Relaxed structures: Mg3HfTi2N6

One point defect at a time was put into Mg3HfTi2N6: Mg vacancy (site 1 of 2); N interstitial. The perfect cell has 48 atoms. Its lattice was held, and the atoms relaxed.

A neutral Mg vacancy (site 1 of 2) in Mg3HfTi2N6 (C2/m), 48-atom cell, relaxed in r2SCAN:
{"group": "C2/m", "cell": {"a": 13.4, "b": 9.214, "c": 10.216, "beta": 128.61}, "sites": [["Hf", "4i", 0.1227, 0.5, 0.8751], ["Hf", "4i", 0.124, 0, 0.369], ["Mg", "2d", 0, 0.5, 0.5], ["Mg", "4g", 0, 0.325, 0], ["Mg", "4h", 0, 0.1691, 0.5], ["Mg", "4i", 0.2495, 0, 0.7488], ["Mg", "8j", 0.2471, 0.1673, 0.2459], ["N", "4i", 0.0657, 0, 0.7], ["N", "4i", 0.0673, 0.5, 0.2012], ["N", "4i", 0.1872, 0.5, 0.5583], ["N", "4i", 0.1882, 0, 0.0472], ["N", "8j", 0.0581, 0.3307, 0.6913], ["N", "8j", 0.0598, 0.179, 0.2017], ["N", "8j", 0.1887, 0.3268, 0.0564], ["N", "8j", 0.1909, 0.1703, 0.557], ["Ti", "8j", 0.1226, 0.1635, 0.8798], ["Ti", "8j", 0.1241, 0.3319, 0.3762]]}

A neutral Mg vacancy (site 1 of 2) in Mg3HfTi2N6 (C2/m), 48-atom cell, relaxed in PBEsol:
{"group": "C2/m", "cell": {"a": 13.362, "b": 9.182, "c": 10.188, "beta": 128.65}, "sites": [["Hf", "4i", 0.123, 0.5, 0.8752], ["Hf", "4i", 0.1238, 0, 0.369], ["Mg", "2d", 0, 0.5, 0.5], ["Mg", "4g", 0, 0.3257, 0], ["Mg", "4h", 0, 0.1687, 0.5], ["Mg", "4i", 0.2495, 0, 0.749], ["Mg", "8j", 0.2468, 0.1669, 0.2456], ["N", "4i", 0.0657, 0, 0.7], ["N", "4i", 0.0671, 0.5, 0.2013], ["N", "4i", 0.1868, 0.5, 0.5573], ["N", "4i", 0.1875, 0, 0.0467], ["N", "8j", 0.0582, 0.3304, 0.6916], ["N", "8j", 0.0595, 0.1786, 0.2014], ["N", "8j", 0.189, 0.3269, 0.0563], ["N", "8j", 0.1912, 0.1705, 0.557], ["Ti", "8j", 0.1226, 0.1637, 0.8793], ["Ti", "8j", 0.1243, 0.3322, 0.3763]]}

A neutral N interstitial in Mg3HfTi2N6 (C2/m), 48-atom cell, spin-polarized, relaxed in r2SCAN:
49
Lattice="4.4266 4.6072 -5.0297 4.4266 -4.6072 -5.0297 -6.2073 -4.6072 -5.0301" pbc="T T T"
N 1.22 -4.645 -13.448
Ti 1.833 -2.935 -12.476
N 0.007 -6.203 -11.407
N 0.004 -3.002 -11.428
N 2.641 -1.565 -11.392
N 2.64 -4.622 -11.334
Mg 6.114 -1.732 -10.177
Mg 0.864 -4.586 -10.076
Mg 3.531 -3.077 -10.055
Mg 0.869 -1.531 -10.062
N 6.618 0.026 -9.427
N -0.878 -4.6 -8.788
N 1.819 0.015 -8.752
N -0.927 -7.626 -8.733
N 1.721 -6.162 -8.73
N 1.738 -3.027 -8.73
N -0.888 -1.598 -8.728
N 4.373 -1.593 -8.738
Ti 0.065 -6.11 -7.636
Hf -2.654 -4.582 -7.595
Ti 0.041 -3.046 -7.635
Ti 2.713 -1.525 -7.595
Hf -0.005 0.012 -7.564
Hf 5.366 0.001 -7.626
Ti 2.702 1.485 -7.592
Hf 2.661 -4.604 -7.51
Ti 5.332 -3.085 -7.55
Ti -2.594 -1.59 -7.354
N 0.743 -4.617 -6.519
N -4.49 -4.595 -6.386
N -1.769 -3.053 -6.352
N 3.556 -2.991 -6.411
N 0.877 -1.548 -6.418
N 3.503 0.007 -6.424
N 0.884 1.551 -6.416
N 3.573 3.017 -6.395
Mg -0.883 -4.605 -5.077
Mg 1.675 -2.855 -5.144
Mg 4.432 -1.552 -5.058
Mg 1.76 0.003 -5.06
Mg -6.19 -4.607 -5.043
Mg -3.568 -3.065 -5.025
Mg -0.894 -1.524 -5.006
Mg 4.426 1.566 -5.046
N -0.061 -2.993 -3.696
N 2.648 -1.593 -3.687
N 0.043 0.004 -3.688
N 2.624 1.587 -3.692
Ti 0.878 -1.538 -2.489

A neutral N interstitial in Mg3HfTi2N6 (C2/m), 48-atom cell, spin-polarized, relaxed in PBEsol:
49
Lattice="4.4118 4.5909 -5.0168 4.4118 -4.5909 -5.0168 -6.1853 -4.5909 -5.0161" pbc="T T T"
N 1.216 -4.639 -13.415
Ti 1.823 -2.93 -12.438
N 0.007 -6.183 -11.376
N 0.008 -2.994 -11.399
N 2.644 -1.56 -11.364
N 2.63 -4.603 -11.311
Mg 6.095 -1.724 -10.153
Mg 0.864 -4.572 -10.047
Mg 3.521 -3.069 -10.028
Mg 0.868 -1.525 -10.036
N 6.6 0.034 -9.407
N -0.871 -4.583 -8.758
N -0.929 -7.598 -8.709
N 1.719 -6.145 -8.704
N 1.737 -3.015 -8.705
N -0.888 -1.594 -8.705
N 4.366 -1.589 -8.711
N 1.815 0.012 -8.727
Ti 0.057 -6.091 -7.609
Hf -2.647 -4.567 -7.57
Ti 0.029 -3.041 -7.611
Ti 2.691 -1.519 -7.575
Hf -0.009 0.011 -7.551
Hf 5.337 0.002 -7.599
Ti 2.688 1.489 -7.57
Hf 2.649 -4.585 -7.493
Ti 5.311 -3.065 -7.53
Ti -2.588 -1.585 -7.337
N 0.744 -4.601 -6.5
N -4.469 -4.581 -6.371
N 3.546 -2.98 -6.395
N 0.877 -1.538 -6.409
N 3.492 0.008 -6.405
N 0.881 1.546 -6.407
N 3.56 3.004 -6.382
N -1.75 -3.047 -6.335
Mg -0.873 -4.591 -5.057
Mg 1.667 -2.839 -5.134
Mg -6.162 -4.591 -5.041
Mg -3.552 -3.057 -5.011
Mg -0.892 -1.516 -4.994
Mg 4.414 -1.541 -5.043
Mg 1.757 0.006 -5.048
Mg 4.409 1.556 -5.034
N -0.057 -2.981 -3.684
N 2.64 -1.588 -3.673
N 0.047 0.003 -3.677
N 2.621 1.589 -3.678
Ti 0.876 -1.529 -2.49
